Relaxed structures: Cs2Rb2NCl

In Cs2Rb2NCl, every Rb atom was replaced by K or Ag. Each began in the structure of Cs2Rb2NCl, and the atoms and the lattice relaxed within its symmetry.

Cs2K2NCl (Pm), held on the lattice of Cs2Rb2NCl, relaxed in PBEsol (VASP):
{"group": "Pm", "cell": {"a": 8.004, "b": 5.429, "c": 10.169, "beta": 95.28}, "sites": [["Cl", "1a", 0.2067, 0, 0.1279], ["Cl", "1b", 0.2847, 0.5, 0.5698], ["Cs", "1a", 0.6473, 0, 0.1362], ["Cs", "1b", 0.445, 0.5, 0.8969], ["Cs", "1b", 0.554, 0.5, 0.3415], ["Cs", "1b", 0.8725, 0.5, 0.6331], ["K", "1a", 0.0479, 0, 0.4126], ["K", "1a", 0.5115, 0, 0.5863], ["K", "1a", 0.9052, 0, 0.88], ["K", "1b", 0.0183, 0.5, 0.1025], ["N", "1a", 0.7225, 0, 0.4068], ["N", "1b", 0.7843, 0.5, 0.9065]]}
